Relaxed structures: NbCu

Films of NbCu with (11-20) faces were cut to different thicknesses. Each has the bulk's composition, and bare surfaces. The in-plane lattice was held at the bulk's, and all atoms relaxed.

The (11-20) surface of NbCu (P63/mmc), 4.0 Å film, relaxed in PBEsol (Quantum ESPRESSO):
8
Lattice="4.662 0 0 0 6.8842 0 0 0 14.989" pbc="T T F"
Cu 0 3.442 5.883
Cu 2.331 3.442 5.883
Nb 3.496 1.126 7.152
Nb 1.165 5.758 7.152
Nb 1.165 2.316 7.837
Nb 3.496 4.568 7.837
Cu 0 0 9.106
Cu 2.331 0 9.106

The (11-20) surface of NbCu (P63/mmc), 6.0 Å film, relaxed in PBEsol (Quantum ESPRESSO):
12
Lattice="4.662 0 0 0 6.8842 0 0 0 16.978" pbc="T T F"
Cu 0 3.442 6.497
Cu 2.331 3.442 6.497
Nb 3.496 1.09 6.603
Nb 1.165 5.794 6.603
Cu 0 0 8.489
Cu 2.331 0 8.489
Nb 1.165 2.284 8.489
Nb 3.496 4.6 8.489
Nb 3.496 1.09 10.375
Nb 1.165 5.794 10.375
Cu 0 3.442 10.481
Cu 2.331 3.442 10.481

The (11-20) surface of NbCu (P63/mmc), 8.0 Å film, relaxed in PBEsol (Quantum ESPRESSO):
16
Lattice="4.662 0 0 0 6.8842 0 0 0 18.9671" pbc="T T F"
Cu 0 3.442 6.526
Cu 2.331 3.442 6.526
Nb 3.496 1.134 7.416
Nb 1.165 5.751 7.416
Nb 1.165 1.589 8.021
Nb 3.496 5.295 8.021
Cu 0 3.442 9.253
Cu 2.331 3.442 9.253
Cu 0 0 9.714
Cu 2.331 0 9.714
Nb 3.496 1.853 10.946
Nb 1.165 5.031 10.946
Nb 1.165 2.308 11.551
Nb 3.496 4.576 11.551
Cu 0 0 12.441
Cu 2.331 0 12.441
